Crystal record: Mg2Co3In (Cmmm)

This crystal was modelled from Mg2Rh3In (Cmmm) by replacing Rh by Co.

Method
Structure relaxed by PBEsol in our DFT code. Also run on that structure: optB88-vdW (VASP). Relaxed separately: the hybrid HSE06 (our DFT code) and the machine-learned potential PET-OMat-S.

Computing times, on virtual CPUs of a shared AMD EPYC server
Method | k-points | One run
PBEsol (our DFT code) | 9×9×12 | 1.9 min on 1 CPU
optB88-vdW (VASP) | 9×9×12 | not given
HSE06 (our DFT code) | 7×7×10 | 68 s on 12 CPUs
PET-OMat-S | n/a | under 1 s on 1 CPU
PBEsol+DMFT (w2dynamics) | 12×8×8 | not given
One run is the wall time to compute the 6-atom cell from scratch, at fixed geometry with those k-points, plus any analysis of its bands, orbitals and charges, which differs between methods. DMFT's k-points and times are for primitive cells, which can have fewer atoms, and one run covers its bands and all the iterations of its loop.

HSE06 tends to make a metal's bands too wide and its moments too large, so a GGA is often nearer to measurement. The density of states is a broadened average over interpolated bands, and can be 20% or more from the value at the Fermi level itself. The spins were started parallel, and another order may lie lower.

Structure
The crystal is orthorhombic (Cmmm). Its primitive cell in POSCAR format:
Mg2Co3In
1.0
2.1166 -6.3558 0
2.1166 6.3558 0
0 0 3.054
Mg Co In
2 3 1
Direct
0.6679 0.3321 0
0.3321 0.6679 0
0.5 0.5 0.5
0.8325 0.1675 0.5
0.1675 0.8325 0.5
0 0 0

Properties
Property | Method and value
Formation energy (eV/atom) | PBEsol gives 0.179, PET-OMat-S gives 0.156
Spin moment per atom (μB) | PBEsol gives 0.13, HSE06 gives 0.94, optB88-vdW gives 0.00
Volume per atom (Å³) | PBEsol gives 13.70, PET-OMat-S gives 14.36
Bulk modulus (GPa) | PBEsol gives 118, PET-OMat-S gives 99
Density of states at E_F (states/eV per atom) | PBEsol gives 1.26, HSE06 gives 0.26, optB88-vdW gives 1.26
Shear modulus (GPa) | PBEsol gives 63, PET-OMat-S gives 39
Debye temperature from elasticity (K) | PBEsol gives 418, PET-OMat-S gives 336

It has no band gap in PBEsol, and the states at the Fermi level are mainly Co d. It has none in HSE06 either. r2SCAN in our DFT code has no result, as it relaxes the crystal to another structure. Dynamical mean-field theory (PBEsol+DMFT in w2dynamics; U = 7.3 eV and J = 0.88 eV on Co d) describes the paramagnet at 600 K. Such results depend on U and J. The paramagnet is a Fermi liquid. It has a mass enhancement of 1.9 and no large unscreened d moment.

Stability
At 0 K, PBEsol finds no imaginary vibration at the zone centre, though HSE06 finds it unstable, with imaginary vibration at the zone centre (down to 198i cm⁻¹). In PBEsol it is unstable against its elements.